Computed properties of Pb2Hf2P3Cl3 (P-6m2)

Pb2Hf2P3Cl3 was modelled from Pb2Ti2P3Cl3 (P-6m2; itself made from BaTiS3 by substitution) by replacing Ti by Hf.

PBE: plane-wave DFT, gave the structure
r2SCAN+SOC: meta-GGA DFT, relaxed for itself
PET-MAD-S 1.6: machine-learned potential, relaxed for itself

Computing times, on virtual CPUs of a shared Intel Xeon (Granite Rapids) server
Method | k-points | One run
PBE | 5×5×5 | 62 s on 1 CPU
r2SCAN+SOC | 5×5×5 | 2.3 min on 4 CPUs
PET-MAD-S 1.6 | n/a | under 1 s on 1 CPU
One run is the wall time to compute the 10-atom cell from scratch, at fixed geometry with those k-points, plus any analysis of its bands, orbitals and charges, which differs between methods.

A machine-learned potential finds that this structure, once disturbed, distorts and gains at least 207 meV per atom. The density of states is a broadened average over interpolated bands, and can be 20% or more from the value at the Fermi level itself. The formation energy's elemental references include orthorhombic P.

data_Pb2Hf2P3Cl3
_symmetry_space_group_name_H-M 'P-6m2'
_symmetry_Int_Tables_number 187
_cell_length_a 6.324
_cell_length_b 6.324
_cell_length_c 6.66
_cell_angle_alpha 90
_cell_angle_beta 90
_cell_angle_gamma 120
loop_
_atom_site_label
_atom_site_fract_x
_atom_site_fract_y
_atom_site_fract_z
P1 0.3922 0.1961 0.5
Cl1 0.1691 0.3382 0
Hf1 0 0 0.2814
Pb1 0.3333 0.6667 0.5
Pb2 0.6667 0.3333 0

Property | Method and value
Formation energy (eV/atom) | PBE gives −0.596, r2SCAN+SOC gives −0.704, PET-MAD-S 1.6 gives −0.747
Volume per atom (Å³) | PBE gives 23.07, r2SCAN+SOC gives 23.08, PET-MAD-S 1.6 gives 23.19
Density of states at E_F (states/eV per atom) | PBE gives 0.53, r2SCAN+SOC gives 0.51
Highest phonon at Γ (cm⁻¹) | PBE gives 309, PET-MAD-S 1.6 gives 321

It has no band gap in PBE, and the states at the Fermi level are mainly Pb p and Hf d. With 7×7×6 k-points in place of 5×5×5, PBE gives a density of states at E_F of 0.61 states/eV per atom.

At 0 K, PBE finds it unstable, with imaginary vibration at the zone centre (down to 52i cm⁻¹).